Relaxed structures: CdZnSeTe

In CdZnSeTe, every Cd atom was replaced by Hg or Pb. Each began in the structure of CdZnSeTe, and the atoms and the lattice relaxed within its symmetry.

CdZnSeTe (R3m), relaxed in LDA (CP2K):
{"group": "R3m", "cell": {"a": 4.266, "c": 20.871}, "sites": [["Cd", "3a", 0, 0, 0.5038], ["Se", "3a", 0, 0, 0.88], ["Te", "3a", 0, 0, 0.3703], ["Zn", "3a", 0, 0, 0.9959]]}

HgZnSeTe (R3m), relaxed in LDA (CP2K):
{"group": "R3m", "cell": {"a": 4.283, "c": 20.878}, "sites": [["Hg", "3a", 0, 0, 0.5031], ["Se", "3a", 0, 0, 0.8807], ["Te", "3a", 0, 0, 0.3699], ["Zn", "3a", 0, 0, 0.9963]]}

PbZnSeTe (R3m), unstable to distortion according to a learned potential, relaxed in PBEsol (VASP):
{"group": "R3m", "cell": {"a": 4.332, "c": 24.383}, "sites": [["Pb", "3a", 0, 0, 0.4984], ["Se", "3a", 0, 0, 0.1079], ["Te", "3a", 0, 0, 0.6386], ["Zn", "3a", 0, 0, 0.0051]]}

PbZnSeTe (R3m), unstable to distortion according to a learned potential, relaxed in r2SCAN (GPAW):
{"group": "R3m", "cell": {"a": 4.336, "c": 24.825}, "sites": [["Pb", "3a", 0, 0, 0.4977], ["Se", "3a", 0, 0, 0.1076], ["Te", "3a", 0, 0, 0.6395], ["Zn", "3a", 0, 0, 0.0052]]}

PbZnSeTe (R3m), unstable to distortion according to a learned potential, relaxed in LDA (CP2K):
{"group": "R3m", "cell": {"a": 4.263, "c": 24.287}, "sites": [["Pb", "3a", 0, 0, 0.5019], ["Se", "3a", 0, 0, 0.8921], ["Te", "3a", 0, 0, 0.3616], ["Zn", "3a", 0, 0, 0.9945]]}

HgZnSeTe (R3m), held on the lattice of CdZnSeTe, relaxed in PBEsol (VASP):
{"group": "R3m", "cell": {"a": 4.3, "c": 21.022}, "sites": [["Hg", "3a", 0, 0, 0.5025], ["Se", "3a", 0, 0, 0.881], ["Te", "3a", 0, 0, 0.3701], ["Zn", "3a", 0, 0, 0.9964]]}

HgZnSeTe (R3m), held on the lattice of CdZnSeTe, relaxed in PBE (GPAW):
{"group": "R3m", "cell": {"a": 4.369, "c": 21.356}, "sites": [["Hg", "3a", 0, 0, 0.5023], ["Se", "3a", 0, 0, 0.8813], ["Te", "3a", 0, 0, 0.37], ["Zn", "3a", 0, 0, 0.9964]]}

HgZnSeTe (R3m), held on the lattice of CdZnSeTe, relaxed in LDA (CP2K):
{"group": "R3m", "cell": {"a": 4.266, "c": 20.87}, "sites": [["Hg", "3a", 0, 0, 0.4971], ["Se", "3a", 0, 0, 0.1191], ["Te", "3a", 0, 0, 0.63], ["Zn", "3a", 0, 0, 0.0038]]}
